Relaxed structures: PbZnSSe

In PbZnSSe, every Pb atom was replaced by Mg, Sn or Hg. Each began in the structure of PbZnSSe, and the atoms and the lattice relaxed within its symmetry.

PbZnSSe (P4/mmm), unstable to distortion according to a learned potential, relaxed in LDA (VASP):
{"group": "P4/mmm", "cell": {"a": 3.922, "c": 5.699}, "sites": [["Pb", "1d", 0.5, 0.5, 0.5], ["S", "1b", 0, 0, 0.5], ["Se", "1c", 0.5, 0.5, 0], ["Zn", "1a", 0, 0, 0]]}

MgZnSSe (P4/mmm), unstable to distortion according to a learned potential, relaxed in r2SCAN (VASP):
{"group": "P4/mmm", "cell": {"a": 3.698, "c": 5.342}, "sites": [["Mg", "1d", 0.5, 0.5, 0.5], ["S", "1b", 0, 0, 0.5], ["Se", "1c", 0.5, 0.5, 0], ["Zn", "1a", 0, 0, 0]]}

MgZnSSe (P4/mmm), unstable to distortion according to a learned potential, relaxed in PBEsol (GPAW):
{"group": "P4/mmm", "cell": {"a": 3.677, "c": 5.311}, "sites": [["Mg", "1d", 0.5, 0.5, 0.5], ["S", "1b", 0, 0, 0.5], ["Se", "1c", 0.5, 0.5, 0], ["Zn", "1a", 0, 0, 0]]}

MgZnSSe (P4/mmm), unstable to distortion according to a learned potential, relaxed in LDA (VASP):
{"group": "P4/mmm", "cell": {"a": 3.642, "c": 5.27}, "sites": [["Mg", "1d", 0.5, 0.5, 0.5], ["S", "1b", 0, 0, 0.5], ["Se", "1c", 0.5, 0.5, 0], ["Zn", "1a", 0, 0, 0]]}

SnZnSSe (P4/mmm), unstable to distortion according to a learned potential, relaxed in r2SCAN (VASP):
{"group": "P4/mmm", "cell": {"a": 3.899, "c": 5.696}, "sites": [["S", "1b", 0, 0, 0.5], ["Se", "1c", 0.5, 0.5, 0], ["Sn", "1d", 0.5, 0.5, 0.5], ["Zn", "1a", 0, 0, 0]]}

SnZnSSe (P4/mmm), unstable to distortion according to a learned potential, relaxed in PBEsol (GPAW):
{"group": "P4/mmm", "cell": {"a": 3.864, "c": 5.626}, "sites": [["S", "1b", 0, 0, 0.5], ["Se", "1c", 0.5, 0.5, 0], ["Sn", "1d", 0.5, 0.5, 0.5], ["Zn", "1a", 0, 0, 0]]}

SnZnSSe (P4/mmm), unstable to distortion according to a learned potential, relaxed in LDA (VASP):
{"group": "P4/mmm", "cell": {"a": 3.838, "c": 5.59}, "sites": [["S", "1b", 0, 0, 0.5], ["Se", "1c", 0.5, 0.5, 0], ["Sn", "1d", 0.5, 0.5, 0.5], ["Zn", "1a", 0, 0, 0]]}

HgZnSSe (P4/mmm), unstable to distortion according to a learned potential, relaxed in PBEsol (GPAW):
{"group": "P4/mmm", "cell": {"a": 3.793, "c": 5.442}, "sites": [["Hg", "1d", 0.5, 0.5, 0.5], ["S", "1b", 0, 0, 0.5], ["Se", "1c", 0.5, 0.5, 0], ["Zn", "1a", 0, 0, 0]]}

HgZnSSe (P4/mmm), unstable to distortion according to a learned potential, relaxed in LDA (VASP):
{"group": "P4/mmm", "cell": {"a": 3.755, "c": 5.411}, "sites": [["Hg", "1d", 0.5, 0.5, 0.5], ["S", "1b", 0, 0, 0.5], ["Se", "1c", 0.5, 0.5, 0], ["Zn", "1a", 0, 0, 0]]}

SnZnSSe (P4/mmm), held on the lattice of PbZnSSe, relaxed in r2SCAN (VASP):
{"group": "P4/mmm", "cell": {"a": 3.988, "c": 5.811}, "sites": [["S", "1b", 0, 0, 0.5], ["Se", "1c", 0.5, 0.5, 0], ["Sn", "1d", 0.5, 0.5, 0.5], ["Zn", "1a", 0, 0, 0]]}

SnZnSSe (P4/mmm), held on the lattice of PbZnSSe, relaxed in PBEsol (GPAW):
{"group": "P4/mmm", "cell": {"a": 3.944, "c": 5.737}, "sites": [["S", "1b", 0, 0, 0.5], ["Se", "1c", 0.5, 0.5, 0], ["Sn", "1d", 0.5, 0.5, 0.5], ["Zn", "1a", 0, 0, 0]]}

SnZnSSe (P4/mmm), held on the lattice of PbZnSSe, relaxed in LDA (VASP):
{"group": "P4/mmm", "cell": {"a": 3.922, "c": 5.699}, "sites": [["S", "1b", 0, 0, 0.5], ["Se", "1c", 0.5, 0.5, 0], ["Sn", "1d", 0.5, 0.5, 0.5], ["Zn", "1a", 0, 0, 0]]}
